Crystal record: CaRuO4 (I41/amd)

The starting structure is a calculated one from the Alexandria database (agm005792381).

We optimised the atoms and lattice with plane-wave r2SCAN in VASP, keeping the symmetry. We then ran the hybrid HSE06 (Quantum ESPRESSO) on the result. For comparison we relaxed it with PBEsol (VASP).

Computing times, on virtual CPUs of a shared AMD EPYC server
Method | k-points | One run
r2SCAN (VASP) | 5×5×5 | not given
r2SCAN (GPAW) | 5×5×5 | 15 min on 8 CPUs
PBEsol (VASP) | 5×5×5 | not given
mBEEF (VASP) | 5×5×5 | not given
HSE06 (Quantum ESPRESSO) | 3×3×3 | not given
PBEsol+DMFT (w2dynamics) | 6×6×6 | not given
One run is the wall time to compute the 12-atom cell from scratch, at fixed geometry with those k-points, plus any analysis of its bands, orbitals and charges, which differs between methods. DMFT's k-points and times are for primitive cells, which can have fewer atoms, and one run covers its bands and all the iterations of its loop.

The HSE06 k-mesh misses a band edge, which was reached by a step of 0.10 eV along the r2SCAN bands. Bulk CaRuO4 was computed with one antiparallel order, which can lower its symmetry. At its relaxed geometry under PBEsol, the parallel order ends about 50 meV per magnetic atom higher, and no other order was tried.

The crystal is tetragonal (I41/amd). Its primitive cell in POSCAR format:
CaRuO4
1.0
3.6884 -3.6884 3.2633
-3.6884 3.6884 3.2633
-3.6884 -3.6884 -3.2633
O Ca Ru
8 2 2
Direct
0.1421 0.3273 0.8148
0.6079 0.9227 0.6852
0.0773 0.7625 0.6852
0.6727 0.4875 0.8148
0.5125 0.3273 0.1852
0.2375 0.9227 0.3148
0.0773 0.3921 0.3148
0.6727 0.8579 0.1852
0.75 0.25 0.5
0 0 0
0.5 0.5 0
0.25 0.75 0.5

Ca has 8 O at 2.38 to 2.54 Å; Ru has 4 O at 1.77 Å.

Method | Band gap (eV) | Formation energy (eV/atom) | Volume per atom (Å³) | Harmonic-mean hole mass (m_e)
r2SCAN | 1.14 | −1.800 | 14.80 | 3.32
HSE06 | 2.47 | n/a | n/a | n/a
PBEsol | 0.50 | −1.647 | 14.58 | 3.00

In r2SCAN the gap is nearly direct; the valence edge is mainly O p and Ru d; the conduction edge is mainly Ru d and O p. Dynamical mean-field theory (PBEsol+DMFT in w2dynamics; U = 4.8 eV and J = 0.62 eV on Ru d; a static U of 8 eV on O p) describes the paramagnet at 600 K. Such results depend on U and J, and a gap is typically 0.6 eV off. The paramagnet is an insulator, whose states are 46% Ru d just below the gap and 58% just above. It has a gap of about 0.3 eV and unscreened d moments of up to 1.3 μB.

At 0 K, the machine-learned potential MACE-MPA-0 finds no imaginary vibration at the zone centre.